Crystal record: IrRu7 (Fm-3m)

This crystal was modelled from IrNi7 (Fm-3m) by replacing Ni by Ru.

How was it computed?
PBEsol: plane-wave DFT (GPAW), gave the structure
MACE-MPA-0: machine-learned potential, relaxed for itself
optB88-vdW: plane-wave DFT (VASP), relaxed for itself

Computing times, on virtual CPUs of a shared AMD EPYC server
Method | k-points | One run
PBEsol (GPAW) | 9×9×9 | 53 s on 6 CPUs
optB88-vdW (VASP) | 9×9×9 | not given
r2SCAN (VASP) | 9×9×9 | not given
OFR2 (VASP) | 9×9×9 | not given
RPA@PBEsol (VASP) | n/a | not given
MACE-MPA-0 | n/a | under 1 s on 1 CPU
PBEsol+DMFT (w2dynamics) | 14×14×14 | not given
One run is the wall time to compute the 8-atom cell from scratch, at fixed geometry with those k-points, plus any analysis of its bands, orbitals and charges, which differs between methods. The RPA's time for a cell covers about twenty starts of its program, on the primitive cell and several k-meshes, which count as one run. DMFT's k-points and times are for primitive cells, which can have fewer atoms, and one run covers its bands and all the iterations of its loop.

The density of states is a broadened average over interpolated bands, and can be 20% or more from the value at the Fermi level itself.

Where are the atoms?
The crystal is cubic (Fm-3m). Its primitive cell in extended XYZ format, in Å:
8
Lattice="3.7737 2.6684 2.6684 3.7737 2.6684 -2.6684 0 5.3368 0" pbc="T T T"
Ru 0 0 0
Ru 1.887 1.334 1.334
Ru 1.887 4.003 1.334
Ru 1.887 4.003 -1.334
Ru 1.887 1.334 -1.334
Ru 3.774 2.668 0
Ru 0 2.668 0
Ir 3.774 5.337 0

What does the calculation predict?
Formation energy (eV/atom): PBEsol gives 0.063, MACE-MPA-0 gives 0.074, optB88-vdW gives 0.060
Volume per atom (Å³): PBEsol gives 13.44, MACE-MPA-0 gives 14.09, optB88-vdW gives 13.90
Bulk modulus (GPa): MACE-MPA-0 gives 341
Density of states at E_F (states/eV per atom): PBEsol gives 0.97, optB88-vdW gives 1.04

It has no band gap in PBEsol, and the states at the Fermi level are mainly Ru d. Dynamical mean-field theory (PBEsol+DMFT in w2dynamics; U = 4.7 eV and J = 0.62 eV on Ru d) describes the paramagnet at 600 K. Such results depend on U and J. The paramagnet is a Fermi liquid. It has a mass enhancement of 1.2 and no large unscreened d moment.

What is known of its stability?
At 0 K, MACE-MPA-0 finds no imaginary vibration in a supercell of 64 atoms. In PBEsol it is unstable against its elements. The RPA's numerical error is about 5 meV per atom in a crystal with a clear gap and 15 in one without (40 in a magnetic metal), or at times three times that, so it doesn't resolve smaller differences. In RPA@PBEsol (VASP), at the PBEsol geometry and so with some strain energy, this crystal's formation energy from the elements is 0.051 eV/atom.